Crystal record: PdInO2 (R-3m)

PdInO2 was built from PdGaO2 (R-3m) by replacing Ga by In.

We optimised the atoms and lattice with plane-wave r2SCAN in our DFT code, keeping the symmetry. For comparison we relaxed it with the hybrid HSE06 (our DFT code).

Computing times, on virtual CPUs of a shared AMD EPYC server
Method | k-points | One run
r2SCAN (our DFT code) | 14×14×14 | 66 s on 1 CPU
HSE06 (our DFT code) | 11×11×11 | 26 s on 6 CPUs
HSE12 (our DFT code) | 11×11×11 | 34 s on 6 CPUs
PBEsol+DMFT (w2dynamics) | 16×16×16 | not given
One run is the wall time to compute the 4-atom cell from scratch, at fixed geometry with those k-points, plus any analysis of its bands, orbitals and charges, which differs between methods. DMFT's k-points and times are for primitive cells, which can have fewer atoms, and one run covers its bands and all the iterations of its loop.

The plasma energy is the unscreened one, from the bands' slopes on the Fermi surface, which was sampled on a fine grid of its own, and not on the k-mesh. It is not the plasmon's energy, which is shifted by transitions between bands. Among metals that have been measured, Drude fits to optical data mostly come within 10% of such values for simple and noble metals. They are up to about 40% lower for transition metals and their compounds, and lower still for strongly correlated ones. The mean over directions is a root mean square, and can be far from the value in any one direction: here the values in the basal plane and along c differ by a factor of up to 5.1. In so anisotropic a metal, the value for the direction that conducts least is rough, and can be off twofold or more. The product ρλ of resistivity and mean free path follows from the Fermi surface alone, which was sampled on a fine grid of its own, and not on the k-mesh. It assumes one mean free path λ for all electrons, and gives neither ρ nor λ by itself. The smaller it is, the less resistivity a thin film's or wire's surfaces add. As a guide to real films it is rough: among metals that have been measured, fits to resistivity against thickness match it for some, and are larger for most, at times tenfold. The mean over directions is a harmonic one, and can be far from the value in any one direction: here the values in the basal plane and along c differ more than tenfold. HSE06 tends to make a metal's bands too wide and its moments too large, so a GGA is often nearer to measurement.

Trigonal, R-3m (No. 166, hexagonal axes), with a = 3.222 Å, c = 18.675 Å
O 6c (0, 0, 0.1081)
In 3b (0, 0, 1/2)
Pd 3a (0, 0, 0)

Property | Method and value
Formation energy (eV/atom) | r2SCAN gives −1.153, HSE06 gives −1.051
Volume per atom (Å³) | r2SCAN gives 13.99, HSE06 gives 13.95
Drude plasma energy (mean over directions), in eV | r2SCAN gives 3.43
Resistivity times mean free path, ρλ (mean over directions), in 10⁻¹⁶ Ω m² | r2SCAN gives 28.3

It has no band gap in r2SCAN, and the states at the Fermi level are mainly Pd d. It has none in HSE06 or HSE12 either. The machine-learned potential SevenNet-0 disagrees on the volume per atom, giving 15.02 Å³. Dynamical mean-field theory (PBEsol+DMFT in w2dynamics; U = 5.2 eV and J = 0.7 eV on Pd d; a static U of 8 eV on O p) describes the paramagnet at 600 K. Such results depend on U and J, and some true Mott insulators stay metals. The paramagnet is a Fermi liquid. It has a mass enhancement of 1.5 and no large unscreened d moment.

At 0 K, PBEsol in our DFT code finds an imaginary vibration in a supercell of 500 atoms, which may only come from too few k-points, though PBEsol in the program VASP finds no imaginary vibration at the zone centre.